Pd3AgCu2 (P-3m1)

The starting structure is a calculated one from the Open Quantum Materials Database.

How was it computed?
r2SCAN: meta-GGA DFT (our DFT code), gave the structure
HSE06: hybrid DFT (our DFT code), relaxed for itself

Computing times, on virtual CPUs of a shared AMD EPYC server
Method | k-points | One run
r2SCAN (our DFT code) | 15×15×3 | 38 s on 1 CPU
MS0 (VASP) | 15×15×3 | not given
r2SCAN+D3(BJ) (our DFT code) | 15×15×3 | 55 s on 1 CPU
HSE06 (our DFT code) | 12×12×3 | 27 s on 6 CPUs
HSEsol+SOC (our DFT code) | 12×12×3 | 83 s on 16 CPUs
One run is the wall time to compute the 6-atom cell from scratch, at fixed geometry with those k-points, plus any analysis of its bands, orbitals and charges, which differs between methods.

The plasma energy is the unscreened one, from the bands' slopes on the Fermi surface, which was sampled on a fine grid of its own, and not on the k-mesh. It is not the plasmon's energy, which is shifted by transitions between bands. Among metals that have been measured, Drude fits to optical data mostly come within 10% of such values for simple and noble metals. They are up to about 40% lower for transition metals and their compounds, and lower still for strongly correlated ones. The mean over directions is a root mean square. The resistivity is only the part that phonons cause in a perfect, ordered crystal, by the Boltzmann equation with harmonic phonons and no thermal expansion. In tests, half of 74 compounds measured 1.1 to 2 times r2SCAN's value, or 1.2 to 2.1 times PBEsol's, in part from their defects. A quarter measured more, carbides often several times as much, and a few about a third less than was computed. The mean over directions is the inverse of the mean conductivity, and is near a polycrystal's value. HSE06 tends to make a metal's bands too wide and its moments too large, so a GGA is often nearer to measurement.

Where are the atoms?
The crystal is trigonal (P-3m1). Its primitive cell in fractional coordinates:
a, b, c = 2.751, 2.751, 13.041 Å; α, β, γ = 90°, 90°, 120°
Cu 0.3333 0.6667 0.8405
Cu 0.6667 0.3333 0.1595
Pd 0 0 0
Pd 0.3333 0.6667 0.3183
Pd 0.6667 0.3333 0.6817
Ag 0 0 0.5

What is known of its stability?
At 0 K, r2SCAN finds no imaginary vibration in a supercell of 300 atoms.

What does the calculation predict?
Formation energy (eV/atom): r2SCAN gives −0.076, HSE06 gives −0.146
Volume per atom (Å³): r2SCAN gives 14.25, HSE06 gives 14.48
Resistivity from phonons at 300 K (mean over directions), in μΩ cm: r2SCAN gives 3.21
Drude plasma energy (mean over directions), in eV: r2SCAN gives 6.42

It has no band gap in r2SCAN, and the states at the Fermi level are mainly Pd d. It has none in HSE06 or HSEsol+SOC either.